Ge4C (Imma)

This crystal was built from Si4C (Imma; itself made from Si by substitution) by replacing Si by Ge.

Structure relaxed by PBEsol in the program Quantum ESPRESSO. Relaxed separately: the machine-learned potential PET-MAD-S 1.6.

Computing times, on virtual CPUs of a shared server
Method | k-points | One run
PBEsol (Quantum ESPRESSO) | 9×9×9 | 3.7 min on 16 CPUs
r2SCAN (VASP) | 9×9×9 | not given
PET-MAD-S 1.6 | n/a | under 1 s on 1 CPU
One run is the wall time to compute the 10-atom cell from scratch, at fixed geometry with those k-points, plus any analysis of its bands, orbitals and charges, which differs between methods.

A machine-learned potential finds that this structure, once disturbed, distorts and gains at least 349 meV per atom. The density of states is a broadened average over interpolated bands, and can be 20% or more from the value at the Fermi level itself. The formation energy's elemental references include diamond-cubic C.

The crystal is orthorhombic (Imma). Its primitive cell in POSCAR format:
Ge4C
1.0
0 -3.5954 0
-3.8255 0 0
1.9127 -1.7977 -13.3837
C Ge
2 8
Direct
0.485 0.265 0.5301
0.515 0.735 0.4699
0.8925 0.8575 0.715
0.9472 0.3028 0.6056
0.2797 0.4703 0.9407
0.3339 0.9161 0.8321
0.6661 0.0839 0.1679
0.7203 0.5297 0.0593
0.0528 0.6972 0.3944
0.1075 0.1425 0.285

Property | PBEsol | PET-MAD-S 1.6
Formation energy (eV/atom) | 0.632 | 0.650
Volume per atom (Å³) | 18.41 | 18.58
Density of states at E_F (states/eV per atom) | 0.18 | n/a
Highest phonon at Γ (cm⁻¹) | n/a | 636

It has no band gap in PBEsol, and the states at the Fermi level are mainly Ge p and C p.

At 0 K, local-orbital LDA in the program SIESTA finds it unstable, with imaginary vibration at the zone centre (down to 712i cm⁻¹). In PBEsol it is unstable against its elements.